Computed properties of Ba4TeO3 (Pm-3m)

Ba4TeO3 was derived from BaO (Fm-3m) by replacing 25% of the O by Te in an ordered pattern.

Structure relaxed by r2SCAN in the program VASP. Also run on that structure: the hybrid HSE06 (VASP). Relaxed separately: PBEsol (VASP) and the machine-learned potential PET-MAD-S 1.6.

Computing times, on virtual CPUs of a shared AMD EPYC server
Method | k-points | One run
r2SCAN (VASP) | 4×4×4 | 4.4 min on 1 CPU
PBEsol (VASP) | 4×4×4 | 78 s on 1 CPU
SCAN (VASP) | 4×4×4 | 8.2 min on 1 CPU
mTASK (VASP) | 4×4×4 | 2.9 min on 1 CPU
revPBE0 (VASP) | 3×3×3 | 21 min on 1 CPU
HSE06 (VASP) | 3×3×3 | 20 min on 1 CPU
PET-MAD-S 1.6 | n/a | under 1 s on 1 CPU
One run is the wall time to compute the 8-atom cell from scratch, at fixed geometry with those k-points, plus any analysis of its bands, orbitals and charges, which differs between methods. Semilocal runs correct the energies, forces and stresses of revPBE0 (VASP) and HSE06 (VASP) for a coarse k-mesh, and a single run's time leaves them out.

A machine-learned potential finds that this structure, once disturbed, distorts and gains at least 356 meV per atom. Spin-orbit coupling is left out of the properties listed below, though the crystal holds Te. The HSE06 k-mesh is coarse, which can put its gap about 0.05 eV off.

Cubic, Pm-3m (No. 221), with a = 6.130 Å
Te 1b (1/2, 1/2, 1/2)
O 3d (0, 0, 1/2)
Ba 1a (0, 0, 0), 3c (0, 1/2, 1/2)

Property | Method and value
Band gap (eV) | r2SCAN gives 2.02, HSE06 gives 2.73, PBEsol gives 1.60
Formation energy (eV/atom) | r2SCAN gives −2.081, PBEsol gives −1.896
Volume per atom (Å³) | r2SCAN gives 28.79, PBEsol gives 27.79, PET-MAD-S 1.6 gives 28.68
Bulk modulus (GPa) | PBEsol gives 49, PET-MAD-S 1.6 gives 46
Harmonic-mean electron mass (m_e) | r2SCAN gives 0.454, HSE06 gives 0.449, PBEsol gives 0.424
Harmonic-mean hole mass (m_e) | HSE06 gives 0.45, PBEsol gives 0.44
Long-wavelength refractive index | PBEsol gives 2.32
Shear modulus (GPa) | PBEsol gives 29, PET-MAD-S 1.6 gives 33

In r2SCAN the gap is direct in this ordered cell; the conduction edge is mainly Ba d. revPBE0 typically makes a semiconductor's gap 0.6 eV too wide. The hybrid revPBE0 in the program VASP disagrees on the band gap, giving 3.49 eV.

At 0 K, PBEsol finds it unstable, with imaginary vibration at the zone centre (down to 148i cm⁻¹).